Crystal record: Ca6AgGa5 (Cmmm)

The starting structure is a calculated one from the Alexandria database (agm006093772).

How was it computed?
Our DFT code relaxed the cell in PBEsol, with our DFT code's soft PAW datasets, plane waves to 420 eV, Gaussian smearing of 0.1 eV. That geometry also served for the hybrid HSE06 (our DFT code). A copy was also relaxed with the machine-learned potential MACE-MPA-0.

Computing times, on virtual CPUs of a shared AMD EPYC server
Method | k-points | One run
PBEsol (our DFT code) | 7×7×5 | 58 s on 1 CPU
r2SCAN (VASP) | 7×7×5 | not given
HSE06 (our DFT code) | 7×7×5 | 48 s on 12 CPUs
MACE-MPA-0 | n/a | under 1 s on 1 CPU
One run is the wall time to compute the 12-atom cell from scratch, at fixed geometry with those k-points, plus any analysis of its bands, orbitals and charges, which differs between methods.

HSE06 tends to make a metal's bands too wide and its moments too large, so a GGA is often nearer to measurement. The density of states is a broadened average over interpolated bands, and can be 20% or more from the value at the Fermi level itself.

What does the calculation predict?
Formation energy (eV/atom): PBEsol gives −0.427, MACE-MPA-0 gives −0.427
Volume per atom (Å³): PBEsol gives 23.66, MACE-MPA-0 gives 24.94
Bulk modulus (GPa): PBEsol gives 42, MACE-MPA-0 gives 34
Density of states within 0.4 eV of E_F (states/eV per atom): PBEsol gives 0.50, HSE06 gives 0.41
Shear modulus (GPa): PBEsol gives 27, MACE-MPA-0 gives 26
Debye temperature from elasticity (K): PBEsol gives 297, MACE-MPA-0 gives 291
Highest phonon at Γ (cm⁻¹): PBEsol gives 203, MACE-MPA-0 gives 178

It has no band gap in PBEsol. It has none in HSE06 either.

What is known of its stability?
At 0 K, PBEsol finds no imaginary vibration at the zone centre.

Where are the atoms?
Orthorhombic, Cmmm (No. 65), with a = 5.105 Å, b = 15.331 Å, c = 7.256 Å
Ca 4k (0, 0, 0.251), 8n (0, 0.3335, 0.251)
Ga 2c (0, 1/2, 1/2), 4i (0, 0.1684, 0), 4j (0, 0.1669, 1/2)
Ag 2b (0, 1/2, 0)